Monoclinic CsTl2H3F6 from first principles

CsTl2H3F6 was modelled from CsHF2 (R-3m) by replacing 66.7% of the Cs by Tl in an ordered pattern.

How was it computed?
We optimised the atoms and lattice with plane-wave PBEsol in GPAW, keeping the symmetry. We then ran the hybrid HSE06 (VASP) on the result. For comparison we relaxed it with r2SCAN (VASP).

Computing times, on virtual CPUs of a shared Intel Xeon server
Method | k-points | One run
PBEsol (GPAW) | 5×5×5 | 3.7 min on 4 CPUs
r2SCAN (VASP) | 5×5×5 | not given
HSE06 (VASP) | 3×3×3 | not given
One run is the wall time to compute the 12-atom cell from scratch, at fixed geometry with those k-points, plus any analysis of its bands, orbitals and charges, which differs between methods. Semilocal runs correct the energies, forces and stresses of HSE06 (VASP) for a coarse k-mesh, and a single run's time leaves them out.

Spin-orbit coupling is left out of the properties listed below, though the crystal holds Tl. The HSE06 k-mesh is coarse, which can put its gap about 0.05 eV off.

What does the calculation predict?
Method | Band gap (eV) | Formation energy (eV/atom) | Volume per atom (Å³) | Harmonic-mean electron mass (m_e)
PBEsol | 4.22 | −1.903 | 20.21 | 0.985
HSE06 | 5.36 | n/a | n/a | 0.934
r2SCAN | 4.61 | −2.008 | 20.42 | 0.954

In PBEsol the gap is direct in this ordered cell; the valence edge is mainly F p and Tl s; the conduction edge is mainly Tl p.

What is known of its stability?
At 0 K, PBEsol finds almost no stiffness against one strain, though PBEsol in the program VASP finds no imaginary vibration at the zone centre.

Where are the atoms?
The crystal is monoclinic, C2/m (No. 12), with a = 7.535 Å, b = 13.084 Å, c = 5.559 Å, β = 117.7°. Its sites are H 4h (0, 0.3217, 1/2), 2c (0, 0, 1/2); F 8j (0.416, 0.1772, 0.267), 4i (0.054, 0, 0.730); Tl 4g (0, 0.1666, 0); Cs 2b (0, 1/2, 0). Cs has 6 F at 2.98 Å; Tl has 6 F at 2.77 to 2.78 Å.